ZrMoSi2 (P21/m)

ZrMoSi2 was derived from ZrTiSi2 (P21/m) by replacing Ti by Mo.

Method
r2SCAN: meta-GGA DFT (our DFT code), gave the structure
HSE06: hybrid DFT (our DFT code), relaxed for itself
PBEsol: plane-wave DFT (our DFT code), relaxed for itself
PET-OMat-S: machine-learned potential, relaxed for itself

Computing times, on virtual CPUs of a shared AMD EPYC server
Method | k-points | One run
r2SCAN (our DFT code) | 7×10×6 | 1.8 min on 1 CPU
PBEsol (our DFT code) | 7×10×6 | 59 s on 1 CPU
MS-PBEl (VASP) | 7×10×6 | not given
r2SCAN+SOC (our DFT code) | 7×10×6 | 1.7 min on 2 CPUs
HSE06 (our DFT code) | 6×8×5 | 64 s on 4 CPUs
HISS (our DFT code) | 6×8×5 | 58 s on 4 CPUs
PET-OMat-S | n/a | under 1 s on 1 CPU
One run is the wall time to compute the 8-atom cell from scratch, at fixed geometry with those k-points, plus any analysis of its bands, orbitals and charges, which differs between methods.

HSE06 tends to make a metal's bands too wide and its moments too large, so a GGA is often nearer to measurement. The density of states is a broadened average over interpolated bands, and can be 20% or more from the value at the Fermi level itself.

Structure
The crystal is monoclinic (P21/m). Its primitive cell in JSON:
{"lattice_angstrom": [[5.0528, 0.0, -0.1036], [0.0, 4.0441, 0.0], [-0.2759, 0.0, 6.2011]], "species": ["Si", "Si", "Si", "Si", "Mo", "Mo", "Zr", "Zr"], "fractional": [[0.6368, 0.75, 0.0617], [0.3632, 0.25, 0.9383], [0.8315, 0.75, 0.523], [0.1685, 0.25, 0.477], [0.3544, 0.75, 0.6815], [0.6456, 0.25, 0.3185], [0.1449, 0.75, 0.1768], [0.8551, 0.25, 0.8232]]}

Properties
Property | r2SCAN | HSE06 | PBEsol | PET-OMat-S
Formation energy (eV/atom) | −0.546 | −0.587 | −0.619 | −0.560
Volume per atom (Å³) | 15.82 | 15.65 | 15.57 | 15.87
Bulk modulus (GPa) | n/a | n/a | 180 | 170
Density of states at E_F (states/eV per atom) | 0.41 | 0.23 | 0.46 | n/a
Shear modulus (GPa) | n/a | n/a | 96 | 96
Debye temperature from elasticity (K) | n/a | n/a | 511 | 511

It has no band gap in r2SCAN, and the states at the Fermi level are mainly Mo d and Zr d. It has none in HSE06 or HISS either.

Stability
At 0 K, PBEsol finds an imaginary vibration in a supercell of 128 atoms, which may only come from too few k-points, though HSE06 finds no imaginary vibration at the zone centre.